Crystal record: BaPb3SeS3 (I4/mmm)

This crystal was modelled from BaSr3S4 (P4/mmm) by replacing Sr by Pb, then replacing 25% of the S by Se in an ordered pattern.

Structure relaxed by HSE06 in the program VASP. Relaxed separately: r2SCAN (VASP) and the machine-learned potential SevenNet-0.

Computing times, on virtual CPUs of a shared Intel Xeon server
Method | k-points | One run
HSE06 (VASP) | 2×2×2 | 5.9 min on 16 CPUs
r2SCAN (VASP) | 4×4×4 | 4.1 min on 8 CPUs
SevenNet-0 | n/a | under 1 s on 1 CPU
One run is the wall time to compute the 16-atom cell from scratch, at fixed geometry with those k-points, plus any analysis of its bands, orbitals and charges, which differs between methods. Semilocal runs correct the energies, forces and stresses of HSE06 (VASP) for a coarse k-mesh, and a single run's time leaves them out.

A machine-learned potential finds that this structure, once disturbed, distorts and gains at least 9 meV per atom. Spin-orbit coupling is left out of the properties listed below, though the crystal holds Pb. The formation energy's elemental references include the S8 molecule. The HSE06 k-mesh is coarse, which can put its gap about 0.1 eV off.

{"space_group": "I4/mmm (No. 139)", "abc_angstrom": [6.142, 6.142, 24.55], "angles": [90, 90, 90], "sites": [["S", "4c", 0, 0.5, 0], ["S", "4d", 0, 0.5, 0.25], ["Se", "4e", 0, 0, 0.1306], ["S", "4e", 0, 0, 0.372], ["Pb", "4e", 0, 0, 0.254], ["Pb", "8g", 0, 0.5, 0.1283], ["Ba", "2a", 0, 0, 0], ["Ba", "2b", 0, 0, 0.5]]}

Property | Method and value
Band gap (eV) | HSE06 gives 1.42, r2SCAN gives 1.18
Formation energy (eV/atom) | HSE06 gives −0.978, r2SCAN gives −1.089, SevenNet-0 gives −0.934
Volume per atom (Å³) | HSE06 gives 28.95, r2SCAN gives 29.10, SevenNet-0 gives 29.57
Harmonic-mean electron mass (m_e) | r2SCAN gives 0.191

In HSE06 the gap is direct in this ordered cell; the valence edge is mainly Pb s, S p and Se p; the conduction edge is mainly Pb p. PBEsol in the program VASP disagrees on the band gap, giving 0.72 eV.

At 0 K, SevenNet-0 finds it unstable, with imaginary vibration at the zone centre (down to 84i cm⁻¹).